Relaxed structures: Hg4SSe2Te

The amount of Cu in Hg4SSe2Te was varied, by putting it in place of one Hg atom (next to 2 Se and 2 Te) in cells of 32, 16 and 8 atoms. In each cell the atoms and the lattice relaxed.

Cu substituting for Hg (next to 2 Se and 2 Te) in Hg4SSe2Te (Amm2), 6.25% Cu, relaxed in LDA (VASP):
{"group": "Imm2", "cell": {"a": 8.581, "b": 17.045, "c": 12.208}, "sites": [["Cu", "2a", 0, 0, 0.8896], ["Hg", "2a", 0, 0, 0.3664], ["Hg", "2b", 0, 0.5, 0.3738], ["Hg", "2b", 0, 0.5, 0.8859], ["Hg", "4d", 0, 0.2487, 0.8832], ["Hg", "4d", 0, 0.25, 0.3659], ["Hg", "8e", 0.2327, 0.1215, 0.119], ["Hg", "8e", 0.2419, 0.375, 0.13], ["S", "4d", 0, 0.1247, 0.2484], ["S", "4d", 0, 0.3753, 0.2511], ["Se", "4c", 0.2333, 0, 0.9872], ["Se", "4c", 0.2454, 0, 0.5007], ["Se", "8e", 0.2456, 0.2485, 0.5006], ["Te", "4d", 0, 0.1134, 0.7621], ["Te", "4d", 0, 0.3748, 0.7443]]}

Cu substituting for Hg (next to 2 Se and 2 Te) in Hg4SSe2Te (Amm2), 12.5% Cu, relaxed in LDA (VASP):
16
Lattice="-8.477 0 0 4.2385 -4.2558 6.0331 -4.2385 4.2558 6.0331" pbc="T T T"
Cu 0 0 1.329
Hg -4.239 0 1.464
Te -6.546 0 2.911
Te -1.931 0 2.911
Hg -2.179 -2.209 4.535
Hg 2.179 -2.209 4.535
Hg -10.656 2.209 4.535
Hg -6.298 2.209 4.535
Se 0 -2.102 6.031
Se -8.477 2.102 6.031
Se -4.239 -2.256 6.154
Se -4.239 2.256 6.154
Hg -4.239 0 7.586
Hg 0 0 7.645
S -6.354 0 9.056
S -2.123 0 9.056

Cu substituting for Hg (next to 2 Se and 2 Te) in Hg4SSe2Te (Amm2), 25% Cu, relaxed in LDA (VASP):
8
Lattice="4.1516 0 0 0 4.2333 5.9073 0 -4.2333 5.9073" pbc="T T T"
Cu 0 0 1.343
Te 2.076 0 2.73
Hg 2.076 -2.153 4.434
Hg 2.076 2.153 4.434
Se 0 -2.242 6.038
Se 0 2.242 6.038
Hg 0 0 7.437
S 2.076 0 8.897
